Orthorhombic Zr2Mn3Si from first principles

The starting structure is that of Zr2Fe3Ge (P63/mmc), with Fe replaced by Mn, and Ge replaced by Si.

VASP relaxed the atoms and the lattice in PBE, with PBE PAW potentials (Si, Mn_pv, Zr_sv), a 520 eV cutoff, Gaussian smearing of 0.1 eV and 6×6×3 k-points along the computed cell's own vectors. The spins are collinear and spin–orbit coupling is left out, so no moment has an orbital part. An atom's moment is the part within a sphere round it, so the atoms' moments needn't add up to the cell's. In a test, such moments on V to Ni lay typically 0.2 to 0.4 μB from measured ordered moments. In a test, a search of spin orders like the one below ended with antiparallel spins for three in four known antiferromagnets, and with parallel ones for seven in eight ferromagnets.

Computing times, on virtual CPUs of a shared Intel Xeon server
Method | k-points | Work | Runs | Total CPU time
PBE (VASP) | 6×6×3 | 1 cell of 12 atoms, relaxed | 11 | 5.4 h
A total includes any relaxation, mostly from another method's geometry, and further runs for band edges, spin states, other properties or references, whose cells and meshes can differ.

The relaxed crystal lies within 0.1 Å of the higher symmetry P63/mmc. In a test of crystals so near a higher symmetry, about one in twenty had stopped over 1 meV per atom short of its minimum. The PBE formation energy is against the pure elements, each relaxed by the same method, and has no fitted corrections. In a test on known compounds, such values lay typically 0.05 eV per atom from measured enthalpies, and over 0.18 in one case of ten. It doesn't show whether the crystal is stable against other compounds.

Net spin moment of the 12-atom cell: PBE gives 0.00 μB
Formation energy: PBE gives −0.438 eV/atom
Volume: PBE gives 14.59 Å³ per atom

In PBE the state given has antiparallel spins that cancel, and no gap or one of under 0.1 eV. Its spins started with sizes of 4 μB on Mn. The crystal was first relaxed from a start with parallel spins, and two other patterns of signs were then tried at that geometry. The lower lay 2 meV per atom of Mn below the first state, so it was relaxed in its turn and is the one given. The first had parallel spins, with a net moment of 2.27 μB for this cell. So small a difference leaves the true order open. The relaxation kept the symmetry of the atoms and their starting spins. Any distortions of under 0.02 Å were then averaged out. The crystal started in the space group P63/mmc and ended in Ama2. That change may belong to this one state at 0 K, and need not be seen in a sample.

The crystal is orthorhombic (Ama2). Its 12-atom cell in extended XYZ format, in Å:
12
Lattice="5.0114 0.0325 0 -2.4776 4.2913 0 0 0 8.1114" pbc="T T T"
Si -0.001 0.001 0
Si -0.001 0.001 4.056
Mn 1.241 3.597 6.084
Mn 2.525 2.81 2.028
Mn 3.731 0.77 2.028
Mn -1.163 3.542 6.084
Mn 0.001 1.477 6.084
Mn 1.276 0.756 2.028
Zr 0.019 2.877 3.53
Zr 2.511 1.455 7.586
Zr 0.019 2.877 0.525
Zr 2.511 1.455 4.581

Spin moments in μB, in the same order of atoms:
PBE: 0.00 0.00 1.33 0.79 −1.29 −0.80 1.29 −1.33 0.05 −0.05 0.05 −0.05